Relaxed structures: Hf2N

Superlattices of Hf2N and Hf2C were built with (001) interfaces. Each has n planes of N and then n of C, and n was varied. Each stands free: its atoms and lattice relaxed, so the two kinds of layer share one in-plane lattice. The two pure crystals are given unstrained, in the same structure.

Hf4CN (Cmmm), 1 + 1 superlattice, relaxed in PBE (VASP):
{"group": "Cmmm", "cell": {"a": 7.597, "b": 7.613, "c": 3.305}, "sites": [["C", "2a", 0, 0, 0], ["Hf", "4g", 0.2033, 0.5, 0], ["Hf", "4j", 0, 0.2043, 0.5], ["N", "2c", 0, 0.5, 0.5]]}

Hf2C (P42/mnm), relaxed in PBE (VASP):
{"group": "P4_2/mnm", "cell": {"a": 5.422, "c": 3.355}, "sites": [["C", "2a", 0, 0, 0], ["Hf", "4f", 0.2024, 0.7976, 0.5]]}
